Relaxed structures: IrPt2Ni3Al6

One point defect at a time was put into IrPt2Ni3Al6: Ni vacancy (next to 8 Al); Ir-on-Ni antisite (next to 8 Al). The perfect cell has 48 atoms. Its lattice was held, and the atoms relaxed.

IrPt2Ni3Al6 (P4mm), relaxed in r2SCAN+rVV10:
{"group": "P4mm", "cell": {"a": 2.902, "c": 18.306}, "sites": [["Al", "1b", 0.5, 0.5, 0.0969], ["Al", "1b", 0.5, 0.5, 0.2678], ["Al", "1b", 0.5, 0.5, 0.4212], ["Al", "1b", 0.5, 0.5, 0.5748], ["Al", "1b", 0.5, 0.5, 0.728], ["Al", "1b", 0.5, 0.5, 0.9113], ["Ir", "1a", 0, 0, 0.1821], ["Ni", "1a", 0, 0, 0.3448], ["Ni", "1a", 0, 0, 0.4978], ["Ni", "1a", 0, 0, 0.6517], ["Pt", "1a", 0, 0, 0.0042], ["Pt", "1a", 0, 0, 0.8192]]}

A neutral Ni vacancy (next to 8 Al) in IrPt2Ni3Al6 (P4mm), 48-atom cell, relaxed in r2SCAN:
{"group": "I4mm", "cell": {"a": 5.817, "c": 36.703}, "sites": [["Al", "8c", 0.2432, 0.2432, 0.212], ["Al", "8c", 0.2433, 0.2433, 0.1376], ["Al", "8c", 0.2463, 0.2463, 0.5452], ["Al", "8c", 0.2478, 0.2478, 0.9509], ["Al", "8c", 0.2483, 0.2483, 0.7888], ["Al", "8c", 0.2496, 0.2496, 0.3655], ["Ir", "2a", 0, 0, 0.4082], ["Ir", "2a", 0, 0, 0.9075], ["Ir", "4b", 0, 0.5, 0.4079], ["Ni", "2a", 0, 0, 0.2526], ["Ni", "2a", 0, 0, 0.3267], ["Ni", "2a", 0, 0, 0.6749], ["Ni", "2a", 0, 0, 0.7496], ["Ni", "2a", 0, 0, 0.8268], ["Ni", "4b", 0, 0.5, 0.175], ["Ni", "4b", 0, 0.5, 0.2505], ["Ni", "4b", 0, 0.5, 0.3269], ["Pt", "2a", 0, 0, 0.0052], ["Pt", "2a", 0, 0, 0.0938], ["Pt", "2a", 0, 0, 0.5016], ["Pt", "2a", 0, 0, 0.5974], ["Pt", "4b", 0, 0.5, 0.0879], ["Pt", "4b", 0, 0.5, 0.4927]]}

A neutral Ni vacancy (next to 8 Al) in IrPt2Ni3Al6 (P4mm), 48-atom cell, relaxed in PBEsol:
{"group": "I4mm", "cell": {"a": 5.806, "c": 36.698}, "sites": [["Al", "8c", 0.2427, 0.2427, 0.1373], ["Al", "8c", 0.2431, 0.2431, 0.2117], ["Al", "8c", 0.2455, 0.2455, 0.5452], ["Al", "8c", 0.2472, 0.2472, 0.9513], ["Al", "8c", 0.2481, 0.2481, 0.7887], ["Al", "8c", 0.2493, 0.2493, 0.3656], ["Ir", "2a", 0, 0, 0.4088], ["Ir", "2a", 0, 0, 0.9078], ["Ir", "4b", 0, 0.5, 0.4083], ["Ni", "2a", 0, 0, 0.2524], ["Ni", "2a", 0, 0, 0.3267], ["Ni", "2a", 0, 0, 0.6745], ["Ni", "2a", 0, 0, 0.7493], ["Ni", "2a", 0, 0, 0.8271], ["Ni", "4b", 0, 0.5, 0.1746], ["Ni", "4b", 0, 0.5, 0.2502], ["Ni", "4b", 0, 0.5, 0.3269], ["Pt", "2a", 0, 0, 0.0051], ["Pt", "2a", 0, 0, 0.0923], ["Pt", "2a", 0, 0, 0.5007], ["Pt", "2a", 0, 0, 0.5967], ["Pt", "4b", 0, 0.5, 0.0886], ["Pt", "4b", 0, 0.5, 0.4938]]}

A neutral Ni vacancy (next to 8 Al) in IrPt2Ni3Al6 (P4mm), 48-atom cell, relaxed in r2SCAN+rVV10:
{"group": "I4mm", "cell": {"a": 5.804, "c": 36.613}, "sites": [["Al", "8c", 0.2429, 0.2429, 0.1375], ["Al", "8c", 0.2431, 0.2431, 0.2118], ["Al", "8c", 0.2456, 0.2456, 0.5452], ["Al", "8c", 0.2472, 0.2472, 0.9511], ["Al", "8c", 0.2483, 0.2483, 0.7888], ["Al", "8c", 0.2495, 0.2495, 0.3655], ["Ir", "2a", 0, 0, 0.4086], ["Ir", "2a", 0, 0, 0.9076], ["Ir", "4b", 0, 0.5, 0.4081], ["Ni", "2a", 0, 0, 0.2525], ["Ni", "2a", 0, 0, 0.3268], ["Ni", "2a", 0, 0, 0.6747], ["Ni", "2a", 0, 0, 0.7495], ["Ni", "2a", 0, 0, 0.8269], ["Ni", "4b", 0, 0.5, 0.1747], ["Ni", "4b", 0, 0.5, 0.2504], ["Ni", "4b", 0, 0.5, 0.327], ["Pt", "2a", 0, 0, 0.0053], ["Pt", "2a", 0, 0, 0.0927], ["Pt", "2a", 0, 0, 0.5007], ["Pt", "2a", 0, 0, 0.5969], ["Pt", "4b", 0, 0.5, 0.0885], ["Pt", "4b", 0, 0.5, 0.4934]]}

A neutral Ir-on-Ni antisite (next to 8 Al) in IrPt2Ni3Al6 (P4mm), 48-atom cell, relaxed in r2SCAN:
{"group": "I4mm", "cell": {"a": 5.817, "c": 36.703}, "sites": [["Al", "8c", 0.2406, 0.2406, 0.6354], ["Al", "8c", 0.2435, 0.2435, 0.0436], ["Al", "8c", 0.2467, 0.2467, 0.714], ["Al", "8c", 0.2481, 0.2481, 0.451], ["Al", "8c", 0.2495, 0.2495, 0.29], ["Al", "8c", 0.2498, 0.2498, 0.8661], ["Ir", "2a", 0, 0, 0.1735], ["Ir", "2a", 0, 0, 0.4085], ["Ir", "2a", 0, 0, 0.9086], ["Ir", "4b", 0, 0.5, 0.4085], ["Ni", "2a", 0, 0, 0.2515], ["Ni", "2a", 0, 0, 0.3278], ["Ni", "2a", 0, 0, 0.6762], ["Ni", "2a", 0, 0, 0.7524], ["Ni", "2a", 0, 0, 0.8279], ["Ni", "4b", 0, 0.5, 0.1747], ["Ni", "4b", 0, 0.5, 0.2519], ["Ni", "4b", 0, 0.5, 0.3278], ["Pt", "2a", 0, 0, 0.0901], ["Pt", "2a", 0, 0, 0.4952], ["Pt", "2a", 0, 0, 0.5821], ["Pt", "2a", 0, 0, 0.9916], ["Pt", "4b", 0, 0.5, 0.0008], ["Pt", "4b", 0, 0.5, 0.0935]]}

A neutral Ir-on-Ni antisite (next to 8 Al) in IrPt2Ni3Al6 (P4mm), 48-atom cell, relaxed in PBEsol:
{"group": "I4mm", "cell": {"a": 5.806, "c": 36.698}, "sites": [["Al", "8c", 0.2403, 0.2403, 0.6351], ["Al", "8c", 0.2427, 0.2427, 0.0435], ["Al", "8c", 0.2468, 0.2468, 0.7138], ["Al", "8c", 0.2472, 0.2472, 0.4514], ["Al", "8c", 0.2494, 0.2494, 0.29], ["Al", "8c", 0.2495, 0.2495, 0.8662], ["Ir", "2a", 0, 0, 0.1733], ["Ir", "2a", 0, 0, 0.4087], ["Ir", "2a", 0, 0, 0.9091], ["Ir", "4b", 0, 0.5, 0.4089], ["Ni", "2a", 0, 0, 0.2512], ["Ni", "2a", 0, 0, 0.3279], ["Ni", "2a", 0, 0, 0.676], ["Ni", "2a", 0, 0, 0.7522], ["Ni", "2a", 0, 0, 0.828], ["Ni", "4b", 0, 0.5, 0.1744], ["Ni", "4b", 0, 0.5, 0.2519], ["Ni", "4b", 0, 0.5, 0.328], ["Pt", "2a", 0, 0, 0.0909], ["Pt", "2a", 0, 0, 0.4975], ["Pt", "2a", 0, 0, 0.5823], ["Pt", "2a", 0, 0, 0.9922], ["Pt", "4b", 0, 0.5, 0.0923], ["Pt", "4b", 0, 0.5, 0.4999]]}

A neutral Ir-on-Ni antisite (next to 8 Al) in IrPt2Ni3Al6 (P4mm), 48-atom cell, relaxed in r2SCAN+rVV10:
{"group": "I4mm", "cell": {"a": 5.804, "c": 36.613}, "sites": [["Al", "8c", 0.2403, 0.2403, 0.6352], ["Al", "8c", 0.243, 0.243, 0.0435], ["Al", "8c", 0.2467, 0.2467, 0.7139], ["Al", "8c", 0.2477, 0.2477, 0.4512], ["Al", "8c", 0.2495, 0.2495, 0.29], ["Al", "8c", 0.2497, 0.2497, 0.8661], ["Ir", "2a", 0, 0, 0.1734], ["Ir", "2a", 0, 0, 0.4086], ["Ir", "2a", 0, 0, 0.9089], ["Ir", "4b", 0, 0.5, 0.4087], ["Ni", "2a", 0, 0, 0.2514], ["Ni", "2a", 0, 0, 0.3278], ["Ni", "2a", 0, 0, 0.6761], ["Ni", "2a", 0, 0, 0.7523], ["Ni", "2a", 0, 0, 0.828], ["Ni", "4b", 0, 0.5, 0.1745], ["Ni", "4b", 0, 0.5, 0.2519], ["Ni", "4b", 0, 0.5, 0.3279], ["Pt", "2a", 0, 0, 0.0907], ["Pt", "2a", 0, 0, 0.4965], ["Pt", "2a", 0, 0, 0.5822], ["Pt", "2a", 0, 0, 0.992], ["Pt", "4b", 0, 0.5, 0.0001], ["Pt", "4b", 0, 0.5, 0.0928]]}
